Crystal record: BeCd3Se2Te2 (P3m1)

BeCd3Se2Te2 was derived from MgCd3Se2Te2 (P3m1; itself made from CdSe by substitution) by replacing Mg by Be.

Structure relaxed by PBE in the program VASP. Also run on that structure: the hybrid PBE0@PBE (GPAW). Relaxed separately: the machine-learned potential SevenNet-0.

Computing times, on virtual CPUs of a shared server
Method | k-points | One run
PBE (VASP) | 6×6×2 | not given
PBE0@PBE (GPAW) | 4×4×1 | 55 s on 2 CPUs
SevenNet-0 | n/a | under 1 s on 1 CPU
One run is the wall time to compute the 8-atom cell from scratch, at fixed geometry with those k-points, plus any analysis of its bands, orbitals and charges, which differs between methods.

A machine-learned potential finds that this structure, once disturbed, distorts and gains at least 61 meV per atom. Spin-orbit coupling is left out of the properties listed below, though the crystal holds Te.

{"space_group": "P3m1 (No. 156)", "abc_angstrom": [4.35, 4.35, 14.54], "angles": [90, 90, 120], "sites": [["Be", "1b", 0.3333, 0.6667, 0.4892], ["Se", "1c", 0.6667, 0.3333, 0.4497], ["Se", "1b", 0.3333, 0.6667, 0.1999], ["Cd", "1c", 0.6667, 0.3333, 0.2655], ["Cd", "1c", 0.6667, 0.3333, 0.7401], ["Cd", "1b", 0.3333, 0.6667, 0.0175], ["Te", "1c", 0.6667, 0.3333, 0.9336], ["Te", "1b", 0.3333, 0.6667, 0.6562]]}

Be has 3 Se at 2.58 and 1 Te at 2.43 Å.

At 0 K, PBE finds it unstable against strain.

Property | Method and value
Band gap (eV) | PBE gives 0.41, PBE0@PBE gives 1.79
Formation energy (eV/atom) | PBE gives −0.404, SevenNet-0 gives −0.444
Volume per atom (Å³) | PBE gives 29.78, SevenNet-0 gives 29.44
Highest TO phonon at Γ (cm⁻¹) | PBE gives 460, SevenNet-0 gives 458

In PBE the gap is direct; the valence edge is mainly Te p.